VRuP6 (P-1)

The starting structure is that of RuP3 (P-1), with the Ru on one of its sites replaced by V.

Method
VASP relaxed the atoms and the lattice in PBE, with PBE PAW potentials (P, V_pv, Ru_pv), a 520 eV cutoff, Gaussian smearing of 0.1 eV and 5×5×4 k-points along the computed cell's own vectors. The spins are collinear and spin–orbit coupling is left out, so no moment has an orbital part. An atom's moment is the part within a sphere round it, so the atoms' moments needn't add up to the cell's. In a test, such moments on V to Ni lay typically 0.2 to 0.4 μB from measured ordered moments. In a test, a search of spin orders like the one below ended with antiparallel spins for three in four known antiferromagnets, and with parallel ones for seven in eight ferromagnets.

Computing times, on virtual CPUs of a shared server
Method | k-points | Work | Runs | Total CPU time
PBE (VASP) | 5×5×4 | 1 cell of 16 atoms, relaxed | 5 | 2.4 h
A total includes any relaxation, mostly from another method's geometry, and further runs for band edges, spin states, other properties or references, whose cells and meshes can differ.

The PBE formation energy is against the pure elements, each relaxed by the same method, and has no fitted corrections. In a test on known compounds, such values lay typically 0.05 eV per atom from measured enthalpies, and over 0.18 in one case of ten. It doesn't show whether the crystal is stable against other compounds.

Results
Net spin moment of the 16-atom cell: PBE gives 3.18 μB
Formation energy: PBE gives −0.420 eV/atom
Volume: PBE gives 15.82 Å³ per atom

In PBE the state given has parallel spins, and no gap or one of under 0.1 eV. Its spins started with sizes of 2.5 μB on V. The crystal was first relaxed from a start with parallel spins, and one other pattern of signs was then tried at that geometry. The first state is the one given. The other had antiparallel spins that cancel, and lay 41 meV per atom of V above it. An order that wasn't tried may lie lower. The relaxation kept the symmetry of the atoms and their starting spins. Any distortions of under 0.02 Å were then averaged out.

Structure
The crystal is triclinic, P-1 (No. 2), with a = 5.903 Å, b = 6.026 Å, c = 8.245 Å, α = 68.6°, β = 70.2°, γ = 74.1°. These and the sites are of the conventional cell, and the computed one has 16 atoms.

Element | Site | Position | Spin moment in PBE (μB)
P | 2i | 0.8350, 0.0915, 0.3215 | −0.01
P | 2i | 0.1953, 0.5230, 0.4468 | 0.02
P | 2i | 0.3422, 0.2057, 0.6535 | 0.02
P | 2i | 0.3194, 0.3303, 0.2387 | −0.04
P | 2i | 0.3229, 0.9321, 0.0653 | 0.01
P | 2i | 0.1530, 0.2838, 0.9114 | −0.03
V | 2i | 0.7317, 0.3879, 0.0456 | 1.25
Ru | 2i | 0.7699, 0.0772, 0.6250 | 0.05